Relaxed structures: Sn2Ge2Se3Te

In Sn2Ge2Se3Te, every Sn atom was replaced by Mn, Cu or Pb. Each began in the structure of Sn2Ge2Se3Te, and the atoms and the lattice relaxed within its symmetry.

Sn2Ge2Se3Te (Pm), relaxed in rev-vdW-DF2 (VASP):
{"group": "Pm", "cell": {"a": 4.638, "b": 4.086, "c": 11.302, "beta": 90.34}, "sites": [["Ge", "1a", 0.8722, 0, 0.8755], ["Ge", "1b", 0.3625, 0.5, 0.6293], ["Se", "1a", 0.0049, 0, 0.6545], ["Se", "1a", 0.5281, 0, 0.1413], ["Se", "1b", 0.5143, 0.5, 0.8516], ["Sn", "1a", 0.5673, 0, 0.3892], ["Sn", "1b", 0.1284, 0.5, 0.0981], ["Te", "1b", 0.0223, 0.5, 0.3605]]}

Cu2Ge2Se3Te (Pm), held on the lattice of Sn2Ge2Se3Te, relaxed in rev-vdW-DF2 (VASP):
{"group": "Pm", "cell": {"a": 4.636, "b": 4.089, "c": 11.343, "beta": 90.29}, "sites": [["Cu", "1a", 0.0337, 0, 0.2338], ["Cu", "1b", 0.6932, 0.5, 0.2355], ["Ge", "1a", 0.5706, 0, 0.8754], ["Ge", "1b", 0.066, 0.5, 0.6441], ["Se", "1a", 0.5376, 0, 0.1362], ["Se", "1a", 0.7007, 0, 0.6454], ["Se", "1b", 0.2032, 0.5, 0.8704], ["Te", "1b", 0.1951, 0.5, 0.3592]]}
